Relaxed structures: Fe3PtNi

A uniaxial stress strained Fe3PtNi along [001]. Positive strain is tensile. The atoms and the rest of the lattice relaxed, so that the only stress is the imposed one.

Fe3PtNi (P4mm), +0.8% uniaxial strain along [001], spin-polarized, relaxed in PBEsol (VASP):
{"group": "P4mm", "cell": {"a": 2.648, "c": 17.175}, "sites": [["Fe", "1a", 0, 0, 0.084], ["Fe", "1a", 0, 0, 0.3034], ["Fe", "1a", 0, 0, 0.4948], ["Fe", "1a", 0, 0, 0.7143], ["Fe", "1a", 0, 0, 0.9031], ["Fe", "1b", 0.5, 0.5, 0.9925], ["Ni", "1b", 0.5, 0.5, 0.399], ["Ni", "1b", 0.5, 0.5, 0.8113], ["Pt", "1b", 0.5, 0.5, 0.1929], ["Pt", "1b", 0.5, 0.5, 0.6047]]}

Fe3PtNi (P4mm), +1.6% uniaxial strain along [001], spin-polarized, relaxed in PBEsol (VASP):
{"group": "P4mm", "cell": {"a": 2.639, "c": 17.312}, "sites": [["Fe", "1a", 0, 0, 0.0844], ["Fe", "1a", 0, 0, 0.3035], ["Fe", "1a", 0, 0, 0.4949], ["Fe", "1a", 0, 0, 0.714], ["Fe", "1a", 0, 0, 0.9029], ["Fe", "1b", 0.5, 0.5, 0.9926], ["Ni", "1b", 0.5, 0.5, 0.399], ["Ni", "1b", 0.5, 0.5, 0.811], ["Pt", "1b", 0.5, 0.5, 0.1932], ["Pt", "1b", 0.5, 0.5, 0.6047]]}

Fe3PtNi (P4mm), +2.4% uniaxial strain along [001], spin-polarized, relaxed in PBEsol (VASP):
{"group": "P4mm", "cell": {"a": 2.632, "c": 17.448}, "sites": [["Fe", "1a", 0, 0, 0.0848], ["Fe", "1a", 0, 0, 0.3036], ["Fe", "1a", 0, 0, 0.4949], ["Fe", "1a", 0, 0, 0.7137], ["Fe", "1a", 0, 0, 0.9027], ["Fe", "1b", 0.5, 0.5, 0.9927], ["Ni", "1b", 0.5, 0.5, 0.399], ["Ni", "1b", 0.5, 0.5, 0.8106], ["Pt", "1b", 0.5, 0.5, 0.1935], ["Pt", "1b", 0.5, 0.5, 0.6045]]}

Fe3PtNi (P4mm), +2.4% uniaxial strain along [001], other dimensions held, spin-polarized, relaxed in PBEsol (VASP):
{"group": "P4mm", "cell": {"a": 2.656, "c": 17.448}, "sites": [["Fe", "1a", 0, 0, 0.0848], ["Fe", "1a", 0, 0, 0.3033], ["Fe", "1a", 0, 0, 0.495], ["Fe", "1a", 0, 0, 0.7137], ["Fe", "1a", 0, 0, 0.9028], ["Fe", "1b", 0.5, 0.5, 0.9927], ["Ni", "1b", 0.5, 0.5, 0.399], ["Ni", "1b", 0.5, 0.5, 0.8109], ["Pt", "1b", 0.5, 0.5, 0.1932], ["Pt", "1b", 0.5, 0.5, 0.6046]]}
